Relaxed structures: CdSb2Se4

In CdSb2Se4, one Sb atom in 12 was replaced by Hf, Hg or Bi. All runs used one cell of 42 atoms, in which the atoms and the lattice relaxed.

Bi substituting for Sb in CdSb2Se4 (C2/m), 1 in 12, relaxed in rev-vdW-DF2 (CP2K):
42
Lattice="-5.3139 6.1606 -7.4541 5.3139 6.1606 7.4541 8.3093 -6.1606 -6.8894" pbc="T T T"
Se 4.076 0 -11.645
Bi 5.469 0 -8.807
Sb 5.507 4.117 -8.798
Se 3.34 2.044 -7.843
Cd 1.489 4.118 -7.171
Cd 8.291 -2.049 -6.891
Cd 8.291 2.049 -6.891
Se -0.349 2.059 -6.509
Se -0.36 6.161 -6.492
Se 6.468 -4.118 -6.217
Se 6.468 4.118 -6.217
Se 6.491 0 -6.136
Sb -2.486 4.097 -5.551
Sb 4.328 -2.049 -5.27
Sb 4.328 2.049 -5.27
Sb 4.308 6.161 -5.282
Se 2.579 0 -4.492
Se 2.567 4.098 -4.504
Se 2.567 8.223 -4.504
Se 9.385 -2.051 -4.211
Se 9.385 2.051 -4.211
Se -1.027 4.019 -2.699
Se -1.027 8.302 -2.699
Se 5.732 -2.058 -2.393
Se 5.732 2.058 -2.393
Se 5.731 6.161 -2.392
Sb 3.978 0 -1.607
Sb 3.986 4.107 -1.622
Sb 3.986 8.214 -1.622
Sb 10.821 2.043 -1.344
Se 1.84 2.049 -0.659
Se 1.831 6.161 -0.676
Se 1.84 10.272 -0.659
Se 8.635 0 -0.386
Se 8.654 4.117 -0.389
Cd 6.802 2.043 0.283
Cd 6.807 6.161 0.288
Se 4.965 4.102 0.945
Sb 2.828 2.063 1.903
Sb 2.808 6.161 1.887
Se 4.245 6.161 4.765
Cd 5.312 6.161 7.442
